Relaxed structures: SnGeSeTe

Superlattices of SnGeSeTe and SnGeSTe were built with (001) interfaces. Each has n planes of Se and then n of S, and n was varied. Indices refer to the conventional cell of the ordered crystal (Pmc21). Each stands free: its atoms and lattice relaxed, so the two kinds of layer share one in-plane lattice. The two pure crystals are given unstrained, in the same structure.

Sn2Ge2SeSTe2 (Pm), 1 + 1 superlattice, relaxed in rev-vdW-DF2 (VASP):
{"group": "Pm", "cell": {"a": 4.774, "b": 4.092, "c": 11.306, "beta": 90.22}, "sites": [["Ge", "1a", 0.0735, 0, 0.8867], ["Ge", "1a", 0.9057, 0, 0.3854], ["S", "1b", 0.7662, 0.5, 0.8546], ["Se", "1b", 0.2465, 0.5, 0.3516], ["Sn", "1b", 0.3203, 0.5, 0.1052], ["Sn", "1b", 0.6876, 0.5, 0.6222], ["Te", "1a", 0.2465, 0, 0.6491], ["Te", "1a", 0.7537, 0, 0.1453]]}

Sn2Ge2SeSTe2 (Pm), 2 + 2 superlattice, relaxed in rev-vdW-DF2 (VASP):
{"group": "Pm", "cell": {"a": 4.776, "b": 4.092, "c": 22.615, "beta": 90.03}, "sites": [["Ge", "1a", 0.0767, 0, 0.0578], ["Ge", "1a", 0.0905, 0, 0.5564], ["Ge", "1a", 0.9033, 0, 0.8087], ["Ge", "1a", 0.9286, 0, 0.3051], ["S", "1b", 0.2371, 0.5, 0.3208], ["S", "1b", 0.7723, 0.5, 0.0753], ["Se", "1b", 0.2428, 0.5, 0.8262], ["Se", "1b", 0.7468, 0.5, 0.5716], ["Sn", "1b", 0.3129, 0.5, 0.4369], ["Sn", "1b", 0.3206, 0.5, 0.9494], ["Sn", "1b", 0.6746, 0.5, 0.6943], ["Sn", "1b", 0.6932, 0.5, 0.1919], ["Te", "1a", 0.2371, 0, 0.6767], ["Te", "1a", 0.2561, 0, 0.1761], ["Te", "1a", 0.7527, 0, 0.9289], ["Te", "1a", 0.7547, 0, 0.4239]]}
